Computed properties of LiY2C3O9F (P-6m2)

LiY2C3O9F was modelled from NaLa2C3O9F (P-6m2) by replacing Na by Li, then replacing La by Y.

Our DFT code relaxed the cell in r2SCAN, with our DFT code's soft PAW datasets, plane waves to 500 eV, Gaussian smearing of 0.02 eV. That geometry also served for the hybrid HSE06 (VASP). A copy was also relaxed with PBEsol (our DFT code).

Computing times, on virtual CPUs of a shared AMD EPYC server
Method | k-points | One run
r2SCAN (our DFT code) | 5×5×3 | 23 s on 1 CPU
PBEsol (our DFT code) | 5×5×3 | 13 s on 1 CPU
r2SCAN (our DFT code, second run) | 5×5×3 | 13 s on 1 CPU
TASK (VASP) | 5×5×3 | not given
HSE06 (VASP) | 3×3×2 | not given
RS-DDH (our DFT code) | 3×3×2 | 38 s on 1 CPU
HSE06+BSE (VASP) | 6×6×3 | not given
One run is the wall time to compute the 16-atom cell from scratch, at fixed geometry with those k-points, plus any analysis of its bands, orbitals and charges, which differs between methods. One run of RS-DDH (our DFT code) leaves out the run for its permittivity. The time of a method with +BSE in its name includes its semilocal bands and screening, but not the run whose gap it borrows.

The formation energy's elemental references include diamond-cubic C.

The crystal is hexagonal (P-6m2). Its primitive cell in fractional coordinates:
a, b, c = 4.892, 4.892, 8.035 Å; α, β, γ = 90°, 90°, 120°
C 0 0 0.5
C 0.6667 0.3333 0.1879
C 0.6667 0.3333 0.8121
O 0.1514 0.8486 0.5
O 0.6972 0.8486 0.5
O 0.1514 0.3028 0.5
O 0.8176 0.1824 0.1914
O 0.3649 0.1824 0.8086
O 0.8176 0.6351 0.1914
O 0.8176 0.1824 0.8086
O 0.3649 0.1824 0.1914
O 0.8176 0.6351 0.8086
F 0.3333 0.6667 0
Li 0 0 0
Y 0.3333 0.6667 0.2719
Y 0.3333 0.6667 0.7281

At 0 K, r2SCAN finds it unstable, with imaginary vibration at the zone centre (down to 38i cm⁻¹).

Method | Band gap (eV) | Formation energy (eV/atom) | Volume per atom (Å³) | Mean static permittivity
r2SCAN | 4.73 | −2.550 | 10.41 | 13.9
HSE06 | 6.06 | n/a | n/a | n/a
PBEsol | 3.99 | −2.421 | 10.30 | 15.2

In r2SCAN the gap is nearly direct; the valence edge is mainly O p; the conduction edge is mainly Y d and C p. The hybrid RS-DDH in our DFT code disagrees on the band gap, giving 7.62 eV. Excitons were added by the Bethe-Salpeter equation (HSE06+BSE, in VASP), on PBEsol bands moved rigidly to the gap of HSE06. In tests, such excitons' binding energies lay up to 35% above those of published calculations. The ions are held still. In a polar crystal their screening weakens the real binding, at times severalfold if it is well under 1 eV. The equation's k-mesh and limited bands can put its refractive index 5% off, or 10% near the absorption edge. HSE06's gap is often 1 to 3 eV too narrow in a wide-gap crystal, and about 1 eV in a thin film, which puts the excitons too low by as much, and an index up to 15% too high. In HSE06+BSE, the lowest direct exciton's binding energy is 2.07 eV and the mean refractive index at 589 nm is 1.82. The binding energy counts from the smallest direct gap, and that exciton is dark or weak.